Relaxed structures: BaFI

In BaFI, a fraction x of the Ba atoms was replaced by Sr. Every composition used one cell of 12 atoms with 4 of these sites, and the atoms and the lattice relaxed.

BaFI (P4/nmm), relaxed in PBE (Quantum ESPRESSO):
{"group": "P4/nmm", "origin": 2, "cell": {"a": 4.661, "c": 8.388}, "sites": [["Ba", "2c", 0.25, 0.25, 0.8327], ["F", "2a", 0.25, 0.75, 0], ["I", "2c", 0.25, 0.25, 0.3455]]}

SrFI (P4/nmm), relaxed in PBE (Quantum ESPRESSO) (doubtful):
{"group": "P4/nmm", "origin": 2, "cell": {"a": 4.257, "c": 9.973}, "sites": [["F", "2a", 0.25, 0.75, 0], ["I", "2c", 0.25, 0.25, 0.3046], ["Sr", "2c", 0.25, 0.25, 0.8632]]}
